Relaxed structures: WMoSeTe3

One point defect at a time was put into WMoSeTe3: Se vacancy; Se-on-W antisite. The perfect cell has 24 atoms. Its lattice was held, and the atoms relaxed.

A neutral Se vacancy in WMoSeTe3 (P3m1), 24-atom cell, spin-polarized, relaxed in rev-vdW-DF2 (VASP):
{"group": "P3m1", "cell": {"a": 6.955, "c": 13.809}, "sites": [["Mo", "1b", "1/3", "2/3", 0.2389], ["Mo", "3d", 0.3288, 0.1644, 0.2389], ["Se", "3d", 0.0015, 0.5007, 0.124], ["Te", "1a", 0, 0, 0.371], ["Te", "1b", "1/3", "2/3", 0.6218], ["Te", "1b", "1/3", "2/3", 0.8889], ["Te", "3d", 0.3328, 0.1664, 0.889], ["Te", "3d", 0.3335, 0.1667, 0.6214], ["Te", "3d", 0.5023, 0.0046, 0.3719], ["W", "1a", 0, 0, 0.7549], ["W", "3d", 0.5001, 0.0003, 0.7553]]}

A neutral Se-on-W antisite in WMoSeTe3 (P3m1), 24-atom cell, spin-polarized, relaxed in rev-vdW-DF2 (VASP):
24
Lattice="6.9547 0 0 -3.4773 6.0229 0 0 0 13.8086" pbc="T T T"
Se 1.696 0.992 1.722
Se 5.176 0.968 1.729
Se -0.061 3.993 1.692
Se 3.415 4.018 1.729
Mo -0.047 1.999 3.312
Mo 3.435 1.996 3.319
Mo -1.781 5.002 3.312
Mo 1.661 4.987 3.31
Te 5.179 0.964 5.147
Te 3.413 4.023 5.147
Te 1.692 0.99 5.156
Te -0.06 3.994 5.186
Te 3.753 2.18 8.097
Te -0.054 1.921 8.542
Te -1.851 5.036 8.542
Te 1.622 4.965 8.847
W 5.005 1.317 10.438
W 3.632 3.696 10.438
W -0.359 3.821 10.434
Se 2.445 1.425 10.464
Te 1.619 4.963 12.034
Te -0.062 1.927 12.338
Te -1.851 5.025 12.338
Te 3.77 2.19 12.786
